Relaxed structures: Cs2ThCl6

One point defect at a time was put into Cs2ThCl6: Cl vacancy; Cs vacancy; Cl interstitial. The perfect cell has 27 atoms. Its lattice was held, and the atoms relaxed.

Cs2ThCl6 (P-3m1), relaxed in r2SCAN:
{"group": "P-3m1", "cell": {"a": 7.649, "c": 6.09}, "sites": [["Cl", "6i", 0.1699, 0.3397, 0.2416], ["Cs", "2d", "1/3", "2/3", 0.7329], ["Th", "1a", 0, 0, 0]]}

Cs2ThCl6 (P-3m1), relaxed in PBEsol:
{"group": "P-3m1", "cell": {"a": 7.546, "c": 6.011}, "sites": [["Cl", "6i", 0.1708, 0.3416, 0.2424], ["Cs", "2d", "1/3", "2/3", 0.7355], ["Th", "1a", 0, 0, 0]]}

A neutral Cl vacancy in Cs2ThCl6 (P-3m1), 27-atom cell, spin-polarized, relaxed in r2SCAN:
26
Lattice="7.6494 0 6.0902 -3.8247 6.6246 6.0902 -3.8247 -6.6246 6.0902" pbc="T T T"
Th 0.032 -0.014 0.093
Cl 0.016 -2.225 4.54
Cl -1.921 1.141 4.616
Cl 2.036 1.083 4.626
Th 0.03 -0.008 6.065
Cl -3.993 -4.289 7.491
Cl -1.918 -1.149 7.529
Cl 5.526 -1.001 7.464
Cl 0.04 2.232 7.547
Cl -1.776 5.465 7.545
Cl 1.902 -1.186 7.575
Cs 0.009 -4.409 7.684
Cs -3.824 2.178 7.717
Cs 3.798 2.24 7.793
Cs -3.833 -2.207 10.536
Cs 3.866 -2.177 10.537
Cs 0.004 4.353 10.552
Cl -1.944 1.068 10.694
Cl 1.952 1.106 10.715
Cl -5.736 1.187 10.739
Cl 3.784 4.376 10.747
Cl 0.075 -2.321 10.779
Th 0.01 -0.024 12.193
Cl -0.038 2.241 13.645
Cl -1.934 -1.113 13.69
Cl 1.971 -1.057 13.699

A neutral Cl vacancy in Cs2ThCl6 (P-3m1), 27-atom cell, spin-polarized, relaxed in PBEsol:
26
Lattice="7.5456 0 6.0109 -3.7728 6.5346 6.0109 -3.7728 -6.5346 6.0109" pbc="T T T"
Th 0.046 -0.019 0.116
Cl 0.022 -2.215 4.47
Cl 2.008 1.076 4.542
Cl -1.915 1.134 4.551
Th 0.028 -0.01 5.973
Cl -3.972 -4.219 7.384
Cl -1.899 -1.15 7.427
Cl 5.43 -0.969 7.355
Cl 0.042 2.209 7.447
Cl -1.707 5.376 7.42
Cl 1.889 -1.17 7.473
Cs 0.041 -4.34 7.582
Cs -3.766 2.122 7.604
Cs 3.729 2.211 7.677
Cs -3.763 -2.189 10.401
Cs 3.806 -2.163 10.41
Cs 0.014 4.304 10.435
Cl 0.067 -2.296 10.636
Cl -1.943 1.05 10.561
Cl 1.932 1.107 10.578
Cl -5.669 1.184 10.599
Cl 3.725 4.318 10.614
Th 0.007 -0.02 12.041
Cl -1.906 -1.094 13.546
Cl 1.96 -1.044 13.529
Cl -0.045 2.224 13.485

A neutral Cs vacancy in Cs2ThCl6 (P-3m1), 27-atom cell, spin-polarized, relaxed in r2SCAN:
{"group": "R3", "cell": {"a": 13.249, "c": 18.271}, "sites": [["Cl", "9b", 0.002, 0.1666, 0.0843], ["Cl", "9b", 0.003, 0.1661, 0.4128], ["Cl", "9b", 0.0093, 0.511, 0.2535], ["Cl", "9b", 0.1639, 0.82, 0.9199], ["Cl", "9b", 0.1661, 0.497, 0.4131], ["Cl", "9b", 0.1671, 0.3346, 0.2506], ["Cs", "3a", 0, 0, 0.2452], ["Cs", "3a", 0, 0, 0.5774], ["Cs", "9b", 0.0057, 0.6667, 0.4235], ["Th", "9b", 0.0016, 0.3295, 0.9976]]}

A neutral Cs vacancy in Cs2ThCl6 (P-3m1), 27-atom cell, spin-polarized, relaxed in PBEsol:
{"group": "R3", "cell": {"a": 13.069, "c": 18.033}, "sites": [["Cl", "9b", 0.0019, 0.1658, 0.0846], ["Cl", "9b", 0.0028, 0.1651, 0.413], ["Cl", "9b", 0.01, 0.5126, 0.2536], ["Cl", "9b", 0.1629, 0.8183, 0.9197], ["Cl", "9b", 0.1664, 0.8323, 0.2502], ["Cl", "9b", 0.1674, 0.4969, 0.4132], ["Cs", "3a", 0, 0, 0.2456], ["Cs", "3a", 0, 0, 0.5786], ["Cs", "9b", 0.006, 0.6668, 0.4229], ["Th", "9b", 0.0018, 0.3296, 0.9974]]}

A neutral Cl interstitial in Cs2ThCl6 (P-3m1), 27-atom cell, spin-polarized, relaxed in r2SCAN:
{"group": "R-3", "cell": {"a": 13.249, "c": 18.271}, "sites": [["Cl", "3b", 0, 0, 0.5], ["Cl", "18f", 0.0046, 0.8329, 0.0806], ["Cl", "18f", 0.019, 0.846, 0.7454], ["Cl", "18f", 0.022, 0.8205, 0.3998], ["Cs", "18f", 0.0011, 0.3273, 0.0941], ["Th", "3a", 0, 0, 0], ["Th", "6c", 0, 0, 0.3405]]}

A neutral Cl interstitial in Cs2ThCl6 (P-3m1), 27-atom cell, spin-polarized, relaxed in PBEsol:
{"group": "R-3", "cell": {"a": 13.069, "c": 18.033}, "sites": [["Cl", "3b", 0, 0, 0.5], ["Cl", "18f", 0.0074, 0.8334, 0.0809], ["Cl", "18f", 0.0218, 0.8465, 0.7451], ["Cl", "18f", 0.0256, 0.8216, 0.4003], ["Cs", "18f", 0.0001, 0.3266, 0.0934], ["Th", "3a", 0, 0, 0], ["Th", "6c", 0, 0, 0.3412]]}
